Relaxed structures: Sc2Si2O7

In Sc2Si2O7, one Sc atom in 6 was replaced by Na, Nb or Ta. All runs used one cell of 33 atoms, in which the atoms and the lattice relaxed.

Na substituting for Sc in Sc2Si2O7 (C2/m), 1 in 6, spin-polarized, relaxed in r2SCAN:
{"group": "C2", "cell": {"a": 12.6, "b": 8.627, "c": 7.181, "beta": 93.07}, "sites": [["Na", "2a", 0, 0.041, 0], ["O", "2b", 0, 0.8492, 0.5], ["O", "4c", 0.0069, 0.4887, 0.7783], ["O", "4c", 0.0207, 0.1825, 0.7254], ["O", "4c", 0.059, 0.8248, 0.1758], ["O", "4c", 0.1176, 0.3473, 0.4916], ["O", "4c", 0.1502, 0.2894, 0.1467], ["O", "4c", 0.1569, 0.6808, 0.8956], ["O", "4c", 0.1734, 0.6855, 0.4591], ["O", "4c", 0.1768, 0.9957, 0.4306], ["O", "4c", 0.1884, 0.9858, 0.8628], ["O", "4c", 0.2289, 0.3345, 0.8318], ["Sc", "2a", 0, 0.6488, 0], ["Sc", "4c", 0.1674, 0.5256, 0.675], ["Sc", "4c", 0.1736, 0.1428, 0.6602], ["Si", "4c", 0.0572, 0.3312, 0.2855], ["Si", "4c", 0.1085, 0.8389, 0.3881], ["Si", "4c", 0.2367, 0.8269, 0.9455]]}

Nb substituting for Sc in Sc2Si2O7 (C2/m), 1 in 6, spin-polarized, relaxed in r2SCAN:
{"group": "C2", "cell": {"a": 12.51, "b": 8.567, "c": 7.152, "beta": 93.65}, "sites": [["Nb", "2a", 0, 0.0208, 0], ["O", "2b", 0, 0.8358, 0.5], ["O", "4c", 0.0086, 0.4928, 0.7701], ["O", "4c", 0.0097, 0.1808, 0.7685], ["O", "4c", 0.0573, 0.8268, 0.1668], ["O", "4c", 0.11, 0.3352, 0.5014], ["O", "4c", 0.1569, 0.9849, 0.8889], ["O", "4c", 0.1615, 0.6736, 0.8963], ["O", "4c", 0.1647, 0.337, 0.1636], ["O", "4c", 0.1737, 0.9912, 0.4367], ["O", "4c", 0.1752, 0.6774, 0.4428], ["O", "4c", 0.2252, 0.3325, 0.8302], ["Sc", "2a", 0, 0.642, 0], ["Sc", "4c", 0.166, 0.1442, 0.6635], ["Sc", "4c", 0.1676, 0.5234, 0.6679], ["Si", "4c", 0.0606, 0.3364, 0.2852], ["Si", "4c", 0.1058, 0.833, 0.3837], ["Si", "4c", 0.2289, 0.8316, 0.9516]]}

Nb substituting for Sc in Sc2Si2O7 (C2/m), 1 in 6, spin-polarized, relaxed in PBEsol:
{"group": "C2", "cell": {"a": 12.496, "b": 8.551, "c": 7.135, "beta": 93.16}, "sites": [["Nb", "2a", 0, 0.0194, 0], ["O", "2b", 0, 0.8364, 0.5], ["O", "4c", 0.0094, 0.494, 0.77], ["O", "4c", 0.0098, 0.1793, 0.7719], ["O", "4c", 0.0583, 0.8276, 0.165], ["O", "4c", 0.1087, 0.3339, 0.5038], ["O", "4c", 0.1553, 0.9856, 0.8893], ["O", "4c", 0.1612, 0.6722, 0.8961], ["O", "4c", 0.1654, 0.3396, 0.1649], ["O", "4c", 0.1747, 0.9922, 0.4378], ["O", "4c", 0.1757, 0.6759, 0.4426], ["O", "4c", 0.2258, 0.3323, 0.828], ["Sc", "2a", 0, 0.643, 0], ["Sc", "4c", 0.1659, 0.1437, 0.6642], ["Sc", "4c", 0.1673, 0.5232, 0.6677], ["Si", "4c", 0.0597, 0.3364, 0.2859], ["Si", "4c", 0.107, 0.8331, 0.3831], ["Si", "4c", 0.228, 0.8315, 0.9527]]}

Ta substituting for Sc in Sc2Si2O7 (C2/m), 1 in 6, spin-polarized, relaxed in r2SCAN:
{"group": "C2", "cell": {"a": 12.497, "b": 8.56, "c": 7.155, "beta": 93.76}, "sites": [["O", "2b", 0, 0.8379, 0.5], ["O", "4c", 0.0089, 0.4925, 0.7697], ["O", "4c", 0.0095, 0.1805, 0.7722], ["O", "4c", 0.0567, 0.8281, 0.1672], ["O", "4c", 0.1094, 0.3333, 0.5015], ["O", "4c", 0.1545, 0.9831, 0.8875], ["O", "4c", 0.1621, 0.6726, 0.8967], ["O", "4c", 0.1657, 0.3405, 0.1653], ["O", "4c", 0.1744, 0.991, 0.4372], ["O", "4c", 0.1747, 0.6773, 0.4423], ["O", "4c", 0.2254, 0.3324, 0.8308], ["Sc", "2a", 0, 0.6427, 0], ["Sc", "4c", 0.1665, 0.1437, 0.6637], ["Sc", "4c", 0.1673, 0.523, 0.6678], ["Si", "4c", 0.0608, 0.3363, 0.2847], ["Si", "4c", 0.1057, 0.8335, 0.3838], ["Si", "4c", 0.2286, 0.8314, 0.9511], ["Ta", "2a", 0, 0.0214, 0]]}

Ta substituting for Sc in Sc2Si2O7 (C2/m), 1 in 6, spin-polarized, relaxed in PBEsol:
{"group": "C2", "cell": {"a": 12.488, "b": 8.539, "c": 7.143, "beta": 93.27}, "sites": [["O", "2b", 0, 0.8389, 0.5], ["O", "4c", 0.009, 0.1784, 0.7767], ["O", "4c", 0.0097, 0.4932, 0.7698], ["O", "4c", 0.0576, 0.8303, 0.1657], ["O", "4c", 0.1078, 0.3314, 0.504], ["O", "4c", 0.1528, 0.9841, 0.8891], ["O", "4c", 0.1615, 0.6715, 0.8964], ["O", "4c", 0.1669, 0.3434, 0.1676], ["O", "4c", 0.1748, 0.6755, 0.4417], ["O", "4c", 0.1756, 0.992, 0.4381], ["O", "4c", 0.2258, 0.3321, 0.8292], ["Sc", "2a", 0, 0.6438, 0], ["Sc", "4c", 0.1668, 0.5225, 0.6677], ["Sc", "4c", 0.167, 0.1432, 0.6643], ["Si", "4c", 0.0601, 0.3361, 0.2856], ["Si", "4c", 0.1069, 0.8338, 0.3835], ["Si", "4c", 0.2277, 0.8313, 0.9522], ["Ta", "2a", 0, 0.02, 0]]}
